Relaxed structures: BiTaO4

In BiTaO4, one Bi atom in 4 (site 2 of 2) was replaced by Si, Ge or Sb. All runs used one cell of 24 atoms, in which the atoms and the lattice relaxed.

BiTaO4 (P-1), relaxed in HSE06:
{"group": "P-1", "cell": {"a": 5.588, "b": 7.708, "c": 7.811, "alpha": 102.48, "beta": 90.2, "gamma": 93.59}, "sites": [["Bi", "2i", 0.2127, 0.1628, 0.3807], ["Bi", "2i", 0.2709, 0.117, 0.8755], ["O", "2i", 0.0459, 0.8485, 0.8505], ["O", "2i", 0.055, 0.4585, 0.78], ["O", "2i", 0.064, 0.8916, 0.3266], ["O", "2i", 0.2109, 0.6707, 0.548], ["O", "2i", 0.3382, 0.686, 0.0522], ["O", "2i", 0.4279, 0.4534, 0.2686], ["O", "2i", 0.4551, 0.1673, 0.6383], ["O", "2i", 0.4897, 0.106, 0.1797], ["Ta", "2i", 0.2589, 0.6739, 0.3095], ["Ta", "2i", 0.2751, 0.6573, 0.8079]]}

Ge substituting for Bi (site 2 of 2) in BiTaO4 (P-1), 1 in 4, spin-polarized, relaxed in HSE06:
24
Lattice="5.5156 0.0188 0.0301 -0.4199 7.6647 0.0487 0.029 -1.6255 7.7065" pbc="T T T"
O 1.529 5.177 0.45
Bi 3.716 6.588 1.09
O 5.274 0.962 1.23
O 2.751 0.531 1.468
Ta 3.85 2.305 1.477
O 4.946 3.818 1.854
O 2.146 3.013 2.16
Ta 1.116 4.632 2.447
O -0.07 6.323 2.577
O 2.651 5.782 2.83
Bi 1.118 0.683 2.879
O 4.222 1.717 3.586
O 0.843 4.286 4.271
Bi 4.008 5.419 4.789
O 2.445 0.212 5.111
O 5.285 -0.265 5.292
Ta 3.994 1.395 5.412
O 2.963 3.053 5.657
O 0.1 2.32 6.019
Ge 1.402 -0.77 6.302
Ta 1.276 3.739 6.308
O 2.36 5.569 6.274
O -0.067 5.227 6.554
O 3.639 0.982 7.386

Ge substituting for Bi (site 2 of 2) in BiTaO4 (P-1), 1 in 4, spin-polarized, relaxed in PBEsol:
24
Lattice="5.486 0.0389 0.0461 -0.3897 7.641 0.0728 0.0455 -1.5947 7.6298" pbc="T T T"
O 1.597 5.138 0.486
O 5.289 1.011 1.146
Bi 3.733 6.563 1.053
O 2.756 0.545 1.453
Ta 3.848 2.306 1.482
O 4.906 3.872 1.821
O 2.127 2.972 2.216
Ta 1.125 4.619 2.428
O -0.077 6.302 2.59
Bi 1.109 0.697 2.898
O 2.638 5.765 2.863
O 4.291 1.749 3.532
O 0.793 4.273 4.276
Bi 4.038 5.42 4.727
O 2.458 0.265 5.04
O 5.291 -0.212 5.27
Ta 4.008 1.431 5.385
O 3.012 3.132 5.559
O 0.157 2.29 6.021
Ge 1.411 -0.708 6.312
Ta 1.298 3.758 6.257
O 2.382 5.588 6.271
O -0.056 5.196 6.588
O 3.568 1.051 7.313

Ge substituting for Bi (site 2 of 2) in BiTaO4 (P-1), 1 in 4, spin-polarized, relaxed in r2SCAN:
24
Lattice="5.5116 0.0248 0.0326 -0.4111 7.6467 0.0323 0.0309 -1.6379 7.6984" pbc="T T T"
O 1.549 5.157 0.451
Bi 3.733 6.559 1.051
O 5.287 0.972 1.195
O 2.753 0.524 1.451
Ta 3.853 2.296 1.461
O 4.933 3.829 1.838
O 2.141 2.993 2.162
Ta 1.12 4.619 2.438
O -0.072 6.306 2.572
O 2.65 5.772 2.832
Bi 1.124 0.689 2.891
O 4.235 1.71 3.563
O 0.837 4.262 4.268
Bi 4.008 5.383 4.751
O 2.443 0.202 5.088
O 5.288 -0.27 5.288
Ta 3.998 1.379 5.398
O 2.981 3.056 5.632
O 0.117 2.284 6.018
Ge 1.399 -0.768 6.315
Ta 1.281 3.719 6.298
O 2.369 5.555 6.274
O -0.064 5.195 6.564
O 3.614 0.979 7.363

Sb substituting for Bi (site 2 of 2) in BiTaO4 (P-1), 1 in 4, relaxed in HSE06:
24
Lattice="5.5756 -0.0009 -0.0003 -0.4519 7.661 -0.0012 -0.0058 -1.675 7.7001" pbc="T T T"
O 1.527 5.184 0.4
Bi 3.693 6.532 1.016
O 5.253 0.88 1.222
O 2.73 0.487 1.435
Ta 3.87 2.275 1.444
O 5.005 3.762 1.747
O 2.161 3.002 2.057
Ta 1.112 4.611 2.395
O -0.071 6.278 2.528
O 2.662 5.746 2.775
Bi 1.117 0.632 2.883
O 4.217 1.756 3.519
O 0.869 4.221 4.211
Bi 3.999 5.377 4.743
O 2.461 0.178 4.98
O 5.233 -0.297 5.189
Ta 3.999 1.358 5.325
O 2.939 2.979 5.655
O 0.072 2.263 5.982
Ta 1.241 3.702 6.246
O 2.384 5.52 6.262
O -0.111 5.158 6.495
Sb 1.423 -0.619 6.562
O 3.629 0.837 7.31

Sb substituting for Bi (site 2 of 2) in BiTaO4 (P-1), 1 in 4, relaxed in PBEsol:
24
Lattice="5.5464 0.0099 0.0118 -0.4349 7.6365 0.0178 0.0077 -1.65 7.6176" pbc="T T T"
O 1.585 5.132 0.432
Bi 3.701 6.514 0.966
O 5.24 0.918 1.14
O 2.705 0.499 1.404
Ta 3.852 2.275 1.456
O 4.955 3.809 1.698
O 2.122 2.953 2.115
Ta 1.112 4.608 2.366
O -0.092 6.258 2.534
O 2.644 5.725 2.8
Bi 1.094 0.658 2.912
O 4.281 1.782 3.463
O 0.801 4.211 4.21
Bi 4.037 5.362 4.666
O 2.473 0.215 4.893
O 5.241 -0.26 5.145
Ta 4.009 1.371 5.294
O 2.981 3.039 5.552
O 0.123 2.223 5.976
Ta 1.259 3.712 6.181
O 2.412 5.519 6.245
O -0.097 5.129 6.532
Sb 1.453 -0.578 6.563
O 3.539 0.883 7.224

Sb substituting for Bi (site 2 of 2) in BiTaO4 (P-1), 1 in 4, relaxed in r2SCAN:
24
Lattice="5.5762 0.005 0.0036 -0.4439 7.6436 -0.0217 -0.0022 -1.6917 7.6964" pbc="T T T"
O 1.541 5.163 0.399
Bi 3.719 6.505 0.981
O 5.263 0.883 1.197
O 2.733 0.479 1.427
Ta 3.875 2.267 1.433
O 4.999 3.771 1.735
O 2.155 2.979 2.054
Ta 1.116 4.599 2.385
O -0.071 6.263 2.52
O 2.668 5.731 2.775
Bi 1.123 0.644 2.899
O 4.234 1.753 3.503
O 0.866 4.198 4.207
Bi 4.003 5.335 4.704
O 2.466 0.166 4.959
O 5.245 -0.31 5.179
Ta 4.007 1.341 5.315
O 2.958 2.974 5.64
O 0.088 2.227 5.974
Ta 1.247 3.681 6.238
O 2.393 5.5 6.251
O -0.109 5.126 6.507
Sb 1.416 -0.62 6.566
O 3.626 0.826 7.292
